Relaxed structures: SnPbAuI7

In SnPbAuI7, every I atom was replaced by Cl or Br. Each began in the structure of SnPbAuI7, and the atoms and the lattice relaxed within its symmetry.

SnPbAuI7 (P1), relaxed in r2SCAN-L (VASP):
10
Lattice="4.6156 -0.016 0.0265 2.192 7.2465 0.01 1.5588 2.7354 12.0209" pbc="T T T"
I 5.275 5.417 1.235
I 5.045 1.259 2.332
I 3.038 4.397 4.416
Pb 5.383 6.587 4.384
I 3.06 8.583 6.018
Sn 2.842 3.419 7.718
I 5.354 5.531 7.69
I 3.328 8.735 9.689
I 3.107 4.545 10.781
Au 1.564 2.739 12.008

SnPbAuCl7 (P1), relaxed in PBEsol (our DFT code):
10
Lattice="4.1918 -0.0088 -0.034 1.9965 6.1977 0.0679 1.2789 2.4795 10.5128" pbc="T T T"
Cl 4.861 4.676 1.101
Cl 0.472 1.055 1.987
Cl 2.663 3.871 3.946
Pb 4.756 5.794 3.894
Cl 2.677 7.431 5.332
Sn 2.556 2.932 6.63
Cl 4.805 4.749 6.652
Cl 2.847 7.629 8.586
Cl 2.651 3.985 9.424
Au 1.305 2.477 10.506

SnPbAuBr7 (P1), relaxed in PBEsol (our DFT code):
10
Lattice="4.293 0.0044 -0.0145 2.0676 6.5966 0.0451 1.3681 2.583 10.9713" pbc="T T T"
Br 4.958 4.952 1.13
Br 4.75 1.142 2.104
Pb 4.906 6.108 4.034
Br 2.762 4.045 4.057
Br 2.759 7.883 5.553
Sn 2.722 3.135 6.951
Br 4.944 5.093 6.998
Br 3.022 8.053 8.882
Br 2.818 4.217 9.838
Au 3.462 9.176 11.008

SnPbAuBr7 (P1), relaxed in r2SCAN-L (VASP):
10
Lattice="4.3702 -0.0066 -0.0155 2.0877 6.5679 0.0262 1.3843 2.5378 11.1999" pbc="T T T"
Br 5.038 4.898 1.142
Br 4.828 1.165 2.125
Br 2.816 4.009 4.142
Pb 4.996 6.058 4.082
Br 2.839 7.817 5.636
Sn 2.658 3.095 7.105
Br 5.039 5.051 7.117
Br 3.068 7.943 9.08
Br 2.841 4.197 10.043
Au 1.41 2.538 11.196
